Relaxed structures: Ru3Pt2Ni

Films of Ru3Pt2Ni with (010) faces were cut to different thicknesses. Each has the bulk's composition, and bare surfaces. Indices refer to the conventional cell of the ordered crystal (Cm). The in-plane lattice was held at the bulk's, and all atoms relaxed.

Ru3Pt2Ni (Cm), relaxed in r2SCAN:
{"group": "Cm", "cell": {"a": 9.822, "b": 2.719, "c": 6.329, "beta": 103.7}, "sites": [["Ni", "2a", 0.3023, 0.5, 0.8546], ["Pt", "2a", 0.0202, 0.5, 0.8026], ["Pt", "2a", 0.2002, 0, 0.1382], ["Ru", "2a", 0.1393, 0, 0.5247], ["Ru", "2a", 0.3625, 0.5, 0.4743], ["Ru", "2a", 0.4755, 0, 0.2057]]}

The (010) surface of Ru3Pt2Ni (Cm), 4.1 Å film, spin-polarized, relaxed in PBEsol:
18
Lattice="6.3011 0.0005 0 -2.3384 9.5006 0 0 0 15.7038" pbc="T T F"
Pt 4.605 2.783 6.478
Pt -1.047 9.249 6.492
Ru 2.122 3.512 6.648
Ru 5.113 0.314 6.698
Ru 1.761 5.982 6.657
Ni -0.597 6.72 6.696
Ru 2.907 1.258 7.852
Ni 0.5 1.928 7.852
Pt -0.051 4.467 7.852
Ru 3.803 4.949 7.852
Pt 3.554 7.51 7.852
Ru 1.037 8.279 7.852
Ru 5.113 0.314 9.006
Ru 1.761 5.982 9.046
Ni -0.597 6.72 9.007
Ru 2.122 3.512 9.056
Pt 4.605 2.783 9.226
Pt -1.047 9.249 9.212

The (010) surface of Ru3Pt2Ni (Cm), 4.1 Å film, spin-polarized, relaxed in r2SCAN (doubtful):
18
Lattice="6.3292 0.0081 0 -2.3373 9.5387 0 0 0 15.7038" pbc="T T F"
Pt 4.648 2.841 6.448
Pt -1.017 9.282 6.464
Ru 2.135 3.471 6.633
Ru 1.769 6.003 6.638
Ru 5.148 0.345 6.663
Ni -0.632 6.758 6.697
Ru 2.947 1.301 7.852
Ni 0.485 1.882 7.852
Pt -0.021 4.496 7.852
Ru 3.813 4.945 7.852
Pt 3.553 7.542 7.852
Ru 1.048 8.354 7.852
Ru 5.148 0.345 9.041
Ni -0.632 6.758 9.007
Ru 2.135 3.471 9.071
Ru 1.769 6.003 9.066
Pt -1.017 9.282 9.24
Pt 4.648 2.841 9.256

The (010) surface of Ru3Pt2Ni (Cm), 5.4 Å film, spin-polarized, relaxed in PBEsol (doubtful):
24
Lattice="6.3011 0.0005 0 -2.3384 9.5006 0 0 0 17.0557" pbc="T T F"
Pt 4.652 2.823 6.513
Pt -1.06 9.291 6.535
Ru 1.84 5.955 6.592
Ru 5.026 0.306 6.71
Ru 2.134 3.425 6.682
Ni -0.585 6.74 6.785
Pt 3.544 7.556 7.745
Ni 0.439 1.886 7.777
Pt 0.051 4.52 7.764
Ru 3.803 4.973 7.838
Ru 0.987 8.244 7.833
Ru 2.944 1.288 7.903
Ru 4.972 0.222 9.217
Ru 2.157 3.494 9.222
Ru 1.775 6.038 9.152
Pt 4.713 2.806 9.311
Ni -0.73 6.637 9.279
Pt -1.118 9.271 9.291
Ni 0.584 1.989 10.271
Ru 3.857 5.057 10.346
Ru 0.965 8.175 10.374
Ru 3.009 1.204 10.464
Pt 0.11 4.541 10.52
Pt 3.483 7.573 10.543

The (010) surface of Ru3Pt2Ni (Cm), 5.4 Å film, spin-polarized, relaxed in r2SCAN (doubtful):
24
Lattice="6.3292 0.0081 0 -2.3373 9.5387 0 0 0 17.0557" pbc="T T F"
Pt 4.678 2.844 6.495
Ru 2.175 3.414 6.633
Ru 1.831 6.017 6.569
Pt -1.045 9.335 6.556
Ru 5.043 0.333 6.654
Ni -0.607 6.758 6.782
Pt 0.065 4.508 7.685
Pt 3.553 7.602 7.699
Ni 0.452 1.886 7.822
Ru 3.84 4.994 7.849
Ru 2.961 1.295 7.918
Ru 1.005 8.293 7.871
Ru 1.792 6.065 9.137
Ru 5.009 0.225 9.206
Ru 2.174 3.524 9.185
Ni -0.717 6.656 9.234
Pt 4.721 2.833 9.357
Pt -1.104 9.277 9.371
Ni 0.562 1.989 10.273
Ru 3.874 5.103 10.402
Ru 1.006 8.183 10.422
Ru 2.999 1.248 10.486
Pt 0.124 4.566 10.499
Pt 3.509 7.613 10.561

The (010) surface of Ru3Pt2Ni (Cm), 6.8 Å film, spin-polarized, relaxed in PBEsol:
30
Lattice="6.3011 0.0005 0 -2.3384 9.5006 0 0 0 18.4076" pbc="T T F"
Pt 4.695 2.819 6.498
Ru 1.807 6.024 6.617
Pt -1.067 9.281 6.57
Ru 5.031 0.294 6.66
Ru 2.143 3.404 6.669
Ni -0.627 6.726 6.782
Ni 0.476 1.895 7.849
Pt 0.048 4.522 7.766
Pt 3.535 7.561 7.785
Ru 1.023 8.229 7.841
Ru 2.987 1.296 7.86
Ru 3.762 4.972 7.857
Ru 4.986 0.222 9.204
Pt 4.732 2.857 9.204
Ru 2.09 3.464 9.204
Ru 1.79 6.074 9.204
Ni -0.763 6.585 9.204
Pt -1.021 9.271 9.204
Ru 2.987 1.296 10.547
Ni 0.476 1.895 10.559
Pt 0.048 4.522 10.642
Ru 3.762 4.972 10.551
Pt 3.535 7.561 10.623
Ru 1.023 8.229 10.566
Ni -0.627 6.726 11.625
Ru 5.031 0.294 11.747
Ru 2.143 3.404 11.738
Ru 1.807 6.024 11.791
Pt -1.067 9.281 11.837
Pt 4.695 2.819 11.91

The (010) surface of Ru3Pt2Ni (Cm), 6.8 Å film, spin-polarized, relaxed in r2SCAN (doubtful):
30
Lattice="6.3292 0.0081 0 -2.3373 9.5387 0 0 0 18.4076" pbc="T T F"
Pt 4.697 2.852 6.45
Pt -1.027 9.3 6.545
Ru 5.058 0.323 6.636
Ru 2.168 3.421 6.625
Ru 1.798 6.081 6.605
Ni -0.656 6.73 6.774
Pt 0.068 4.525 7.732
Ni 0.459 1.891 7.804
Ru 3.798 4.999 7.836
Pt 3.554 7.611 7.772
Ru 3.002 1.309 7.856
Ru 1.027 8.262 7.876
Ru 5.007 0.24 9.204
Pt 4.784 2.873 9.204
Ru 2.138 3.446 9.204
Ru 1.827 6.069 9.204
Ni -0.736 6.631 9.204
Pt -1.037 9.336 9.204
Ru 1.027 8.262 10.531
Ru 3.002 1.309 10.551
Ni 0.459 1.891 10.604
Ru 3.798 4.999 10.571
Pt 3.554 7.611 10.635
Pt 0.068 4.525 10.676
Ni -0.656 6.73 11.634
Ru 5.058 0.323 11.772
Ru 2.168 3.421 11.783
Ru 1.798 6.081 11.802
Pt -1.027 9.3 11.862
Pt 4.697 2.852 11.958

The (010) surface of Ru3Pt2Ni (Cm), 8.1 Å film, spin-polarized, relaxed in PBEsol:
36
Lattice="6.3011 0.0005 0 -2.3384 9.5006 0 0 0 19.7595" pbc="T T F"
Pt 4.687 2.824 6.516
Pt -1.082 9.278 6.547
Ru 1.823 6.004 6.611
Ru 5.009 0.289 6.682
Ru 2.158 3.433 6.667
Ni -0.623 6.709 6.795
Ru 2.959 1.285 7.848
Pt 0.067 4.515 7.789
Pt 3.545 7.572 7.787
Ru 1.014 8.235 7.808
Ni 0.474 1.894 7.86
Ru 3.807 4.993 7.866
Ru 4.945 0.231 9.216
Pt 4.718 2.847 9.219
Ru 2.128 3.439 9.191
Ru 1.813 6.07 9.176
Pt -1.04 9.285 9.212
Ni -0.736 6.607 9.254
Ni 0.433 1.857 10.505
Pt 0.13 4.534 10.547
Ru 3.776 4.982 10.544
Pt 3.548 7.597 10.541
Ru 2.982 1.32 10.584
Ru 0.959 8.189 10.568
Ru 4.976 0.242 11.894
Ru 1.79 6.036 11.912
Ni -0.695 6.644 11.9
Pt 4.714 2.822 11.972
Ru 2.183 3.485 11.951
Pt -1.103 9.266 11.971
Ni 0.546 1.958 12.964
Ru 2.992 1.253 13.149
Ru 3.84 5.039 13.078
Ru 0.989 8.183 13.093
Pt 0.087 4.528 13.213
Pt 3.518 7.574 13.244

The (010) surface of Ru3Pt2Ni (Cm), 8.1 Å film, spin-polarized, relaxed in r2SCAN (doubtful):
36
Lattice="6.3292 0.0081 0 -2.3373 9.5387 0 0 0 19.7595" pbc="T T F"
Pt 4.724 2.861 6.456
Pt -1.04 9.304 6.531
Ru 2.177 3.392 6.625
Ru 1.8 6.093 6.59
Ru 5.062 0.336 6.666
Ni -0.662 6.725 6.767
Pt 0.078 4.524 7.736
Ru 3.812 4.996 7.828
Pt 3.556 7.615 7.772
Ru 2.981 1.296 7.86
Ni 0.457 1.89 7.863
Ru 1.024 8.274 7.858
Ru 4.979 0.241 9.225
Pt 4.752 2.863 9.211
Ru 2.155 3.446 9.2
Ru 1.834 6.08 9.171
Ni -0.719 6.65 9.209
Pt -1.042 9.336 9.227
Pt 0.126 4.566 10.532
Ru 3.81 5.01 10.535
Pt 3.583 7.633 10.549
Ru 3.002 1.311 10.589
Ni 0.45 1.881 10.551
Ru 0.986 8.215 10.56
Ru 4.98 0.226 11.932
Ru 2.193 3.504 11.902
Ru 1.813 6.066 11.9
Ni -0.712 6.659 11.897
Pt 4.725 2.845 11.988
Pt -1.091 9.294 12.023
Ni 0.507 1.955 12.993
Ru 3.893 5.105 13.094
Ru 1.009 8.162 13.134
Ru 2.968 1.324 13.17
Pt 0.128 4.535 13.228
Pt 3.555 7.63 13.303
